Relaxed structures: InGa4As5

Biaxial strain was applied to InGa4As5 in the (001) plane. Positive strain is tensile. The atoms and the rest of the lattice relaxed, so that the only stress is the imposed one.

InGa4As5 (Imm2), relaxed in AM05 (SIESTA):
{"group": "Imm2", "cell": {"a": 4.1, "b": 20.509, "c": 5.797}, "sites": [["As", "2b", 0, 0.5, 0.2205], ["As", "4d", 0, 0.1061, 0.2576], ["As", "4d", 0, 0.3, 0.2565], ["Ga", "4d", 0, 0.2026, 0.0015], ["Ga", "4d", 0, 0.3968, 0.9993], ["In", "2a", 0, 0, 0.9996]]}

InGa4As5 (Imm2), -1% biaxial strain in the (001) plane, relaxed in PBE (VASP):
{"group": "Imm2", "cell": {"a": 4.085, "b": 20.441, "c": 5.887}, "sites": [["As", "2b", 0, 0.5, 0.7801], ["As", "4d", 0, 0.1063, 0.7422], ["As", "4d", 0, 0.3, 0.7436], ["Ga", "4d", 0, 0.2026, 0.9984], ["Ga", "4d", 0, 0.3968, 0.0006], ["In", "2a", 0, 0, 0.0003]]}

InGa4As5 (Imm2), -1% biaxial strain in the (001) plane, relaxed in AM05 (SIESTA):
{"group": "Imm2", "cell": {"a": 4.059, "b": 20.304, "c": 5.849}, "sites": [["As", "2b", 0, 0.5, 0.7795], ["As", "4d", 0, 0.1062, 0.7424], ["As", "4d", 0, 0.3, 0.7435], ["Ga", "4d", 0, 0.2027, 0.9986], ["Ga", "4d", 0, 0.3968, 0.0007], ["In", "2a", 0, 0, 0.0003]]}

InGa4As5 (Imm2), +1% biaxial strain in the (001) plane, relaxed in PBE (VASP):
{"group": "Imm2", "cell": {"a": 4.167, "b": 20.854, "c": 5.782}, "sites": [["As", "2b", 0, 0.5, 0.2198], ["As", "4d", 0, 0.1061, 0.2577], ["As", "4d", 0, 0.3, 0.2566], ["Ga", "4d", 0, 0.2026, 0.0019], ["Ga", "4d", 0, 0.3968, 0.9993], ["In", "2a", 0, 0, 0.9992]]}

InGa4As5 (Imm2), +1% biaxial strain in the (001) plane, relaxed in AM05 (SIESTA):
{"group": "Imm2", "cell": {"a": 4.141, "b": 20.714, "c": 5.744}, "sites": [["As", "2b", 0, 0.5, 0.7797], ["As", "4d", 0, 0.1061, 0.7424], ["As", "4d", 0, 0.2999, 0.7435], ["Ga", "4d", 0, 0.2026, 0.9983], ["Ga", "4d", 0, 0.3968, 0.0007], ["In", "2a", 0, 0, 0.0005]]}

InGa4As5 (Imm2), +2% biaxial strain in the (001) plane, relaxed in PBE (VASP):
{"group": "Imm2", "cell": {"a": 4.208, "b": 21.061, "c": 5.73}, "sites": [["As", "2b", 0, 0.5, 0.2197], ["As", "4d", 0, 0.1061, 0.2577], ["As", "4d", 0, 0.2999, 0.2567], ["Ga", "4d", 0, 0.2026, 0.0021], ["Ga", "4d", 0, 0.3968, 0.9993], ["In", "2a", 0, 0, 0.9989]]}

InGa4As5 (Imm2), +2% biaxial strain in the (001) plane, relaxed in AM05 (SIESTA):
{"group": "Imm2", "cell": {"a": 4.182, "b": 20.919, "c": 5.693}, "sites": [["As", "2b", 0, 0.5, 0.7798], ["As", "4d", 0, 0.106, 0.7425], ["As", "4d", 0, 0.2999, 0.7434], ["Ga", "4d", 0, 0.2026, 0.9982], ["Ga", "4d", 0, 0.3969, 0.0007], ["In", "2a", 0, 0, 0.0007]]}

InGa4As5 (Imm2), +2% biaxial strain in the (001) plane, other dimensions held, relaxed in PBE (VASP):
{"group": "Imm2", "cell": {"a": 4.208, "b": 21.061, "c": 5.835}, "sites": [["As", "2b", 0, 0.5, 0.2204], ["As", "4d", 0, 0.106, 0.2576], ["As", "4d", 0, 0.2999, 0.2564], ["Ga", "4d", 0, 0.2025, 0.0022], ["Ga", "4d", 0, 0.3968, 0.9994], ["In", "2a", 0, 0, 0.9986]]}

InGa4As5 (Imm2), +2% biaxial strain in the (001) plane, other dimensions held, relaxed in AM05 (SIESTA):
{"group": "Imm2", "cell": {"a": 4.182, "b": 20.919, "c": 5.796}, "sites": [["As", "2b", 0, 0.5, 0.7791], ["As", "4d", 0, 0.1059, 0.7425], ["As", "4d", 0, 0.2999, 0.7437], ["Ga", "4d", 0, 0.2024, 0.998], ["Ga", "4d", 0, 0.3969, 0.0007], ["In", "2a", 0, 0, 0.0012]]}
